Relaxed structures: K2PtF6

In K2PtF6, one K atom in 12 was replaced by Rb or Cs. All runs used one cell of 54 atoms, in which the atoms and the lattice relaxed.

K2PtF6 (P-3m1), relaxed in PBE (Quantum ESPRESSO):
{"group": "P-3m1", "cell": {"a": 5.9, "c": 4.75}, "sites": [["F", "6i", 0.1624, 0.3248, 0.2228], ["K", "2d", "1/3", "2/3", 0.7175], ["Pt", "1a", 0, 0, 0]]}

Rb substituting for K in K2PtF6 (P-3m1), 1 in 12, relaxed in PBE (Quantum ESPRESSO):
{"group": "P31m", "cell": {"a": 10.249, "c": 9.545}, "sites": [["F", "3c", 0, 0.5021, 0.1104], ["F", "3c", 0, 0.5034, 0.6116], ["F", "3c", 0, 0.8251, 0.8866], ["F", "3c", 0, 0.8281, 0.3912], ["F", "6d", 0.1619, 0.6661, 0.3901], ["F", "6d", 0.1619, 0.6639, 0.8874], ["F", "6d", 0.1622, 0.828, 0.6122], ["F", "6d", 0.1629, 0.8246, 0.1097], ["K", "1a", 0, 0, 0.6408], ["K", "2b", "1/3", "2/3", 0.14], ["K", "2b", "1/3", "2/3", 0.6423], ["K", "3c", 0, 0.3325, 0.8581], ["K", "3c", 0, 0.3348, 0.3606], ["Pt", "3c", 0, 0.6635, 0.9985], ["Pt", "3c", 0, 0.6659, 0.5014], ["Rb", "1a", 0, 0, 0.1437]]}

Cs substituting for K in K2PtF6 (P-3m1), 1 in 12, relaxed in PBE (Quantum ESPRESSO):
{"group": "P31m", "cell": {"a": 10.295, "c": 9.626}, "sites": [["Cs", "1a", 0, 0, 0.8552], ["F", "3c", 0, 0.1732, 0.6042], ["F", "3c", 0, 0.1812, 0.1165], ["F", "3c", 0, 0.4978, 0.3885], ["F", "3c", 0, 0.5012, 0.8915], ["F", "6d", 0.1611, 0.502, 0.1145], ["F", "6d", 0.1611, 0.4953, 0.6075], ["F", "6d", 0.1618, 0.3356, 0.3865], ["F", "6d", 0.1633, 0.3456, 0.8935], ["K", "1a", 0, 0, 0.3601], ["K", "2b", "1/3", "2/3", 0.3577], ["K", "2b", "1/3", "2/3", 0.8627], ["K", "3c", 0, 0.6622, 0.6345], ["K", "3c", 0, 0.668, 0.1416], ["Pt", "3c", 0, 0.3351, 0.4963], ["Pt", "3c", 0, 0.3415, 0.004]]}
